Relaxed structures: Ti6O

In Ti6O, every Ti atom was replaced by Mn, Mo, Sn or Hf. Each began in the structure of Ti6O, and the atoms and the lattice relaxed within its symmetry.

Mo6O (P-31m), held on the lattice of Ti6O, relaxed in PBEsol (VASP):
{"group": "P-31m", "cell": {"a": 5.05, "c": 4.691}, "sites": [["Mo", "6k", 0, 0.3561, 0.2493], ["O", "1a", 0, 0, 0]]}
